Relaxed structures: Cs2KIrO6

In Cs2KIrO6, one O atom in 24 was replaced by F, S or Cl. All runs used one cell of 40 atoms, in which the atoms and the lattice relaxed.

Cs2KIrO6 (Fm-3m), relaxed in r2SCAN:
{"group": "Fm-3m", "cell": {"a": 8.988}, "sites": [["Cs", "8c", 0.25, 0.25, 0.25], ["Ir", "4b", 0, 0, 0.5], ["K", "4a", 0, 0, 0], ["O", "24e", 0, 0, 0.2954]]}

Cs2KIrO6 (Fm-3m), relaxed in PBEsol:
{"group": "Fm-3m", "cell": {"a": 8.917}, "sites": [["Cs", "8c", 0.25, 0.25, 0.25], ["Ir", "4b", 0, 0, 0.5], ["K", "4a", 0, 0, 0], ["O", "24e", 0, 0, 0.2935]]}

Cs2KIrO6 (Fm-3m), relaxed in HSE06:
{"group": "Fm-3m", "cell": {"a": 9.035}, "sites": [["Cs", "8c", 0.25, 0.25, 0.25], ["Ir", "4b", 0, 0, 0.5], ["K", "4a", 0, 0, 0], ["O", "24e", 0, 0, 0.2985]]}

Cs2KIrO6 (Fm-3m), relaxed in r2SCAN50:
{"group": "Fm-3m", "cell": {"a": 8.881}, "sites": [["Cs", "8c", 0.25, 0.25, 0.25], ["Ir", "4b", 0, 0, 0.5], ["K", "4a", 0, 0, 0], ["O", "24e", 0, 0, 0.299]]}

F substituting for O in Cs2KIrO6 (Fm-3m), 1 in 24, spin-polarized, relaxed in r2SCAN:
{"group": "P4mm", "cell": {"a": 8.998, "c": 9.051}, "sites": [["Cs", "4d", 0.2449, 0.2449, 0.7526], ["Cs", "4d", 0.2503, 0.2503, 0.2495], ["F", "1b", 0.5, 0.5, 0.2869], ["Ir", "1a", 0, 0, 0.5008], ["Ir", "1b", 0.5, 0.5, 0.5267], ["Ir", "2c", 0, 0.5, 0.9977], ["K", "1a", 0, 0, 0.0032], ["K", "1b", 0.5, 0.5, 0.0109], ["K", "2c", 0, 0.5, 0.497], ["O", "1a", 0, 0, 0.2966], ["O", "1a", 0, 0, 0.706], ["O", "1b", 0.5, 0.5, 0.7206], ["O", "2c", 0, 0.5, 0.2012], ["O", "2c", 0, 0.5, 0.7937], ["O", "4e", 0, 0.2048, 0.5013], ["O", "4e", 0, 0.2945, 0.998], ["O", "4f", 0.2053, 0.5, 0.9968], ["O", "4f", 0.2995, 0.5, 0.4941]]}

F substituting for O in Cs2KIrO6 (Fm-3m), 1 in 24, spin-polarized, relaxed in PBEsol (doubtful):
{"group": "P4mm", "cell": {"a": 8.91, "c": 8.95}, "sites": [["Cs", "4d", 0.2426, 0.2426, 0.7563], ["Cs", "4d", 0.2463, 0.2463, 0.2457], ["F", "1b", 0.5, 0.5, 0.2862], ["Ir", "1a", 0, 0, 0.5011], ["Ir", "1b", 0.5, 0.5, 0.5218], ["Ir", "2c", 0, 0.5, 0.9978], ["K", "1a", 0, 0, 0.0027], ["K", "1b", 0.5, 0.5, 0.0088], ["K", "2c", 0, 0.5, 0.4971], ["O", "1a", 0, 0, 0.2949], ["O", "1a", 0, 0, 0.7082], ["O", "1b", 0.5, 0.5, 0.7196], ["O", "2c", 0, 0.5, 0.2041], ["O", "2c", 0, 0.5, 0.7913], ["O", "4e", 0, 0.2071, 0.5016], ["O", "4e", 0, 0.2925, 0.9982], ["O", "4f", 0.207, 0.5, 0.9973], ["O", "4f", 0.2979, 0.5, 0.4949]]}

S substituting for O in Cs2KIrO6 (Fm-3m), 1 in 24, relaxed in r2SCAN:
{"group": "P4mm", "cell": {"a": 8.985, "c": 9.408}, "sites": [["Cs", "4d", 0.2362, 0.2362, 0.2403], ["Cs", "4d", 0.2425, 0.2425, 0.758], ["Ir", "1a", 0, 0, 0.5004], ["Ir", "1b", 0.5, 0.5, 0.5402], ["Ir", "2c", 0, 0.5, 0.9955], ["K", "1a", 0, 0, 0.9959], ["K", "1b", 0.5, 0.5, 0.9867], ["K", "2c", 0, 0.5, 0.4951], ["O", "1a", 0, 0, 0.303], ["O", "1a", 0, 0, 0.6978], ["O", "1b", 0.5, 0.5, 0.7328], ["O", "2c", 0, 0.5, 0.1921], ["O", "2c", 0, 0.5, 0.798], ["O", "4e", 0, 0.205, 0.5002], ["O", "4e", 0, 0.2941, 0.9962], ["O", "4f", 0.2037, 0.5, 0.9927], ["O", "4f", 0.3011, 0.5, 0.5136], ["S", "1b", 0.5, 0.5, 0.2775]]}

S substituting for O in Cs2KIrO6 (Fm-3m), 1 in 24, relaxed in PBEsol:
{"group": "P4mm", "cell": {"a": 8.911, "c": 9.329}, "sites": [["Cs", "4d", 0.2359, 0.2359, 0.2388], ["Cs", "4d", 0.2416, 0.2416, 0.7585], ["Ir", "1a", 0, 0, 0.4986], ["Ir", "1b", 0.5, 0.5, 0.5423], ["Ir", "2c", 0, 0.5, 0.9955], ["K", "1a", 0, 0, 0.9953], ["K", "1b", 0.5, 0.5, 0.9897], ["K", "2c", 0, 0.5, 0.4947], ["O", "1a", 0, 0, 0.299], ["O", "1a", 0, 0, 0.6982], ["O", "1b", 0.5, 0.5, 0.7365], ["O", "2c", 0, 0.5, 0.1941], ["O", "2c", 0, 0.5, 0.7961], ["O", "4e", 0, 0.2069, 0.4983], ["O", "4e", 0, 0.2921, 0.996], ["O", "4f", 0.2057, 0.5, 0.9932], ["O", "4f", 0.2991, 0.5, 0.5153], ["S", "1b", 0.5, 0.5, 0.2796]]}

S substituting for O in Cs2KIrO6 (Fm-3m), 1 in 24, relaxed in HSE06:
{"group": "P4mm", "cell": {"a": 9.034, "c": 9.493}, "sites": [["Cs", "4d", 0.2377, 0.2377, 0.2392], ["Cs", "4d", 0.2427, 0.2427, 0.7588], ["Ir", "1a", 0, 0, 0.5001], ["Ir", "1b", 0.5, 0.5, 0.5425], ["Ir", "2c", 0, 0.5, 0.9943], ["K", "1a", 0, 0, 0.9959], ["K", "1b", 0.5, 0.5, 0.9891], ["K", "2c", 0, 0.5, 0.4959], ["O", "1a", 0, 0, 0.307], ["O", "1a", 0, 0, 0.6934], ["O", "1b", 0.5, 0.5, 0.733], ["O", "2c", 0, 0.5, 0.1867], ["O", "2c", 0, 0.5, 0.8008], ["O", "4e", 0, 0.2016, 0.5], ["O", "4e", 0, 0.2972, 0.9965], ["O", "4f", 0.2, 0.5, 0.9897], ["O", "4f", 0.3044, 0.5, 0.5162], ["S", "1b", 0.5, 0.5, 0.2821]]}

S substituting for O in Cs2KIrO6 (Fm-3m), 1 in 24, relaxed in r2SCAN50:
{"group": "P4mm", "cell": {"a": 8.891, "c": 9.348}, "sites": [["Cs", "4d", 0.2374, 0.2374, 0.2477], ["Cs", "4d", 0.2415, 0.2415, 0.7578], ["Ir", "1a", 0, 0, 0.5067], ["Ir", "1b", 0.5, 0.5, 0.534], ["Ir", "2c", 0, 0.5, 0.9942], ["K", "1a", 0, 0, 0.0059], ["K", "1b", 0.5, 0.5, 0.9805], ["K", "2c", 0, 0.5, 0.4968], ["O", "1a", 0, 0, 0.3151], ["O", "1a", 0, 0, 0.6994], ["O", "1b", 0.5, 0.5, 0.7245], ["O", "2c", 0, 0.5, 0.1872], ["O", "2c", 0, 0.5, 0.798], ["O", "4e", 0, 0.2007, 0.5069], ["O", "4e", 0, 0.2991, 0.0102], ["O", "4f", 0.1969, 0.5, 0.9721], ["O", "4f", 0.3051, 0.5, 0.5074], ["S", "1b", 0.5, 0.5, 0.2732]]}

Cl substituting for O in Cs2KIrO6 (Fm-3m), 1 in 24, spin-polarized, relaxed in PBEsol (doubtful):
{"group": "P4mm", "cell": {"a": 8.913, "c": 9.273}, "sites": [["Cl", "1b", 0.5, 0.5, 0.2777], ["Cs", "4d", 0.2364, 0.2364, 0.2382], ["Cs", "4d", 0.2415, 0.2415, 0.7561], ["Ir", "1a", 0, 0, 0.4973], ["Ir", "1b", 0.5, 0.5, 0.5429], ["Ir", "2c", 0, 0.5, 0.9955], ["K", "1a", 0, 0, 0.9938], ["K", "1b", 0.5, 0.5, 0.9885], ["K", "2c", 0, 0.5, 0.4953], ["O", "1a", 0, 0, 0.2965], ["O", "1a", 0, 0, 0.6977], ["O", "1b", 0.5, 0.5, 0.7342], ["O", "2c", 0, 0.5, 0.1956], ["O", "2c", 0, 0.5, 0.7957], ["O", "4e", 0, 0.2069, 0.4969], ["O", "4e", 0, 0.292, 0.9957], ["O", "4f", 0.2063, 0.5, 0.9951], ["O", "4f", 0.2973, 0.5, 0.5198]]}
